Relaxed structures: Ga2AlB2N5

Biaxial strain was applied to Ga2AlB2N5 in the (001) plane. Positive strain is tensile. Indices refer to the conventional cell of the ordered crystal (Imm2). The atoms and the rest of the lattice relaxed, so that the only stress is the imposed one.

Ga2AlB2N5 (Imm2), -1.2% biaxial strain in the (001) plane, relaxed in rVV10:
{"group": "Imm2", "cell": {"a": 2.895, "b": 14.444, "c": 4.29}, "sites": [["Al", "2a", 0, 0, 0.0408], ["B", "4d", 0, 0.4065, 0.0504], ["Ga", "4d", 0, 0.1974, 0.0427], ["N", "2b", 0, 0.5, 0.2549], ["N", "4d", 0, 0.0961, 0.3384], ["N", "4d", 0, 0.3168, 0.2517]]}

Ga2AlB2N5 (Imm2), -2.4% biaxial strain in the (001) plane, relaxed in rVV10:
{"group": "Imm2", "cell": {"a": 2.859, "b": 14.268, "c": 4.326}, "sites": [["Al", "2a", 0, 0, 0.0408], ["B", "4d", 0, 0.4065, 0.0499], ["Ga", "4d", 0, 0.1975, 0.0428], ["N", "2b", 0, 0.5, 0.2543], ["N", "4d", 0, 0.0962, 0.339], ["N", "4d", 0, 0.3168, 0.2519]]}

Ga2AlB2N5 (Imm2), -3.6% biaxial strain in the (001) plane, relaxed in rVV10:
{"group": "Imm2", "cell": {"a": 2.824, "b": 14.093, "c": 4.361}, "sites": [["Al", "2b", 0, 0.5, 0.9593], ["B", "4d", 0, 0.0935, 0.9506], ["Ga", "4d", 0, 0.3024, 0.9571], ["N", "2a", 0, 0, 0.7462], ["N", "4d", 0, 0.1832, 0.748], ["N", "4d", 0, 0.4037, 0.6604]]}

Ga2AlB2N5 (Imm2), -3.6% biaxial strain in the (001) plane, other dimensions held, relaxed in rVV10:
{"group": "Imm2", "cell": {"a": 2.824, "b": 14.093, "c": 4.254}, "sites": [["Al", "2a", 0, 0, 0.04], ["B", "4d", 0, 0.4067, 0.0486], ["Ga", "4d", 0, 0.1975, 0.044], ["N", "2b", 0, 0.5, 0.2542], ["N", "4d", 0, 0.096, 0.3395], ["N", "4d", 0, 0.3169, 0.2518]]}
